Computed properties of BaFeSO6 (P312)

BaFeSO6 was derived from BaFeTeO6 (P312) by replacing Te by S.

Method
Structure relaxed by r2SCAN in the program VASP. Relaxed separately: the hybrid HSE06 (VASP) and PBEsol (VASP).

Computing times, on virtual CPUs of a shared Intel Xeon server
Method | k-points | One run
r2SCAN (VASP) | 6×6×5 | not given
PBEsol (VASP) | 6×6×5 | not given
rSCAN (VASP) | 6×6×5 | not given
r2SCAN+SOC (VASP) | 6×6×5 | not given
mBEEF (VASP) | 6×6×5 | not given
M08-SO (VASP) | 3×3×3 | not given
HSE06 (VASP) | 3×3×3 | not given
PBEsol+DMFT (w2dynamics) | 8×8×6 | 12 min on 8 CPUs
One run is the wall time to compute the 9-atom cell from scratch, at fixed geometry with those k-points, plus any analysis of its bands, orbitals and charges, which differs between methods. Semilocal runs correct the energies, forces and stresses of HSE06 (VASP) for a coarse k-mesh, and a single run's time leaves them out. DMFT's k-points and times are for primitive cells, which can have fewer atoms, and one run covers its bands and all the iterations of its loop.

The formation energy's elemental references include the S8 molecule. The HSE06 k-mesh is coarse, which can put its gap about 0.05 eV off. The spins were started parallel, and another order may lie lower.

Properties
Band gap (eV): r2SCAN gives 0.95, HSE06 gives 3.04, PBEsol gives 0.18
Formation energy (eV/atom): r2SCAN gives −1.737, HSE06 gives −1.603, PBEsol gives −1.702
Spin moment per atom (μB): r2SCAN gives 0.22, HSE06 gives 0.22, PBEsol gives 0.22
Volume per atom (Å³): r2SCAN gives 12.56, HSE06 gives 12.42, PBEsol gives 12.41
Bulk modulus (GPa): r2SCAN gives 127, PBEsol gives 125
Harmonic-mean electron mass (m_e): HSE06 gives 1.811

In r2SCAN the valence edge is mainly Fe d and O p; the conduction edge is mainly Fe d. M08-SO typically makes a semiconductor's gap 1.7 eV too wide. The hybrid M08-SO in the program VASP disagrees on the band gap, giving 5.80 eV. Dynamical mean-field theory (PBEsol+DMFT in w2dynamics; U = 7.2 eV and J = 0.82 eV on Fe d; a static U of 8 eV on O p and 3 eV on S p) describes the paramagnet at 600 K. Such results depend on U and J, and a gap is typically 0.6 eV off. The paramagnet is an insulator, whose states are 79% Fe d just below the gap and 77% just above. It has a gap of about 0.5 eV and unscreened d moments of up to 2.1 μB.

Stability
At 0 K, PBEsol finds no imaginary vibration at the zone centre.

Structure
The crystal is trigonal (P312). Its primitive cell in POSCAR format:
BaFeSO6
1.0
4.7675 0 0
-2.3838 4.1288 0
0 0 5.7436
O Fe S Ba
6 1 1 1
Direct
0.9687 0.3718 0.6699
0.6282 0.5969 0.6699
0.4031 0.0313 0.6699
0.6282 0.0313 0.3301
0.4031 0.3718 0.3301
0.9687 0.5969 0.3301
0.3333 0.6667 0.5
0.6667 0.3333 0.5
0 0 0

Ba has 6 O at 2.65 Å; Fe has 6 O at 1.87 Å; S has 6 O at 1.67 Å.